Relaxed structures: Si5C

One point defect at a time was put into Si5C: C vacancy; Si vacancy (site 2 of 5). The perfect cell has 36 atoms. Its lattice was held, and the atoms relaxed.

Si5C (P-3m1), relaxed in r2SCAN (VASP):
{"group": "P-3m1", "cell": {"a": 3.6, "c": 17.902}, "sites": [["C", "2d", "1/3", "2/3", 0.096], ["Si", "2c", 0, 0, 0.0652], ["Si", "2c", 0, 0, 0.4347], ["Si", "2d", "1/3", "2/3", 0.203], ["Si", "2d", "1/3", "2/3", 0.6155], ["Si", "2d", "1/3", "2/3", 0.7458]]}

Si5C (P-3m1), relaxed in PBEsol (GPAW):
{"group": "P-3m1", "cell": {"a": 3.578, "c": 17.993}, "sites": [["C", "2d", "1/3", "2/3", 0.0947], ["Si", "2c", 0, 0, 0.065], ["Si", "2c", 0, 0, 0.4351], ["Si", "2d", "1/3", "2/3", 0.2013], ["Si", "2d", "1/3", "2/3", 0.6166], ["Si", "2d", "1/3", "2/3", 0.7461]]}

A neutral C vacancy in Si5C (P-3m1), 36-atom cell, relaxed in r2SCAN (VASP):
{"group": "P31m", "cell": {"a": 6.235, "c": 17.902}, "sites": [["C", "2b", "1/3", "2/3", 0.8998], ["C", "3c", 0, 0.67, 0.0915], ["Si", "1a", 0, 0, 0.2529], ["Si", "1a", 0, 0, 0.3849], ["Si", "1a", 0, 0, 0.862], ["Si", "2b", "1/3", "2/3", 0.2509], ["Si", "2b", "1/3", "2/3", 0.3826], ["Si", "2b", "1/3", "2/3", 0.793], ["Si", "3c", 0, 0.3304, 0.0587], ["Si", "3c", 0, 0.3356, 0.435], ["Si", "3c", 0, 0.3364, 0.567], ["Si", "3c", 0, 0.3653, 0.9264], ["Si", "3c", 0, 0.6681, 0.199], ["Si", "3c", 0, 0.6725, 0.6191], ["Si", "3c", 0, 0.7086, 0.7507]]}

A neutral C vacancy in Si5C (P-3m1), 36-atom cell, relaxed in PBEsol (GPAW):
{"group": "P31m", "cell": {"a": 6.197, "c": 17.993}, "sites": [["C", "2b", "1/3", "2/3", 0.8988], ["C", "3c", 0, 0.6707, 0.0903], ["Si", "1a", 0, 0, 0.2533], ["Si", "1a", 0, 0, 0.3843], ["Si", "1a", 0, 0, 0.8761], ["Si", "2b", "1/3", "2/3", 0.2504], ["Si", "2b", "1/3", "2/3", 0.3811], ["Si", "2b", "1/3", "2/3", 0.791], ["Si", "3c", 0, 0.3315, 0.059], ["Si", "3c", 0, 0.3349, 0.5662], ["Si", "3c", 0, 0.3362, 0.4352], ["Si", "3c", 0, 0.3698, 0.9275], ["Si", "3c", 0, 0.6693, 0.1972], ["Si", "3c", 0, 0.6702, 0.6201], ["Si", "3c", 0, 0.7336, 0.7507]]}

A neutral Si vacancy (site 2 of 5) in Si5C (P-3m1), 36-atom cell, relaxed in r2SCAN (VASP):
{"group": "P31m", "cell": {"a": 6.235, "c": 17.902}, "sites": [["C", "1a", 0, 0, 0.9051], ["C", "2b", "1/3", "2/3", 0.9049], ["C", "3c", 0, 0.6767, 0.0987], ["Si", "1a", 0, 0, 0.3657], ["Si", "1a", 0, 0, 0.798], ["Si", "2b", "1/3", "2/3", 0.255], ["Si", "2b", "1/3", "2/3", 0.3859], ["Si", "2b", "1/3", "2/3", 0.7978], ["Si", "3c", 0, 0.3157, 0.4322], ["Si", "3c", 0, 0.328, 0.0672], ["Si", "3c", 0, 0.3325, 0.5632], ["Si", "3c", 0, 0.3347, 0.9362], ["Si", "3c", 0, 0.6663, 0.6149], ["Si", "3c", 0, 0.6666, 0.7455], ["Si", "3c", 0, 0.7189, 0.2053]]}

A neutral Si vacancy (site 2 of 5) in Si5C (P-3m1), 36-atom cell, relaxed in PBEsol (GPAW):
{"group": "P31m", "cell": {"a": 6.197, "c": 17.993}, "sites": [["C", "1a", 0, 0, 0.907], ["C", "2b", "1/3", "2/3", 0.9066], ["C", "3c", 0, 0.6745, 0.0991], ["Si", "1a", 0, 0, 0.3561], ["Si", "1a", 0, 0, 0.8002], ["Si", "2b", "1/3", "2/3", 0.2535], ["Si", "2b", "1/3", "2/3", 0.3842], ["Si", "2b", "1/3", "2/3", 0.8001], ["Si", "3c", 0, 0.3078, 0.4307], ["Si", "3c", 0, 0.3309, 0.5614], ["Si", "3c", 0, 0.3318, 0.069], ["Si", "3c", 0, 0.335, 0.9379], ["Si", "3c", 0, 0.6653, 0.6152], ["Si", "3c", 0, 0.6663, 0.7456], ["Si", "3c", 0, 0.7308, 0.2059]]}
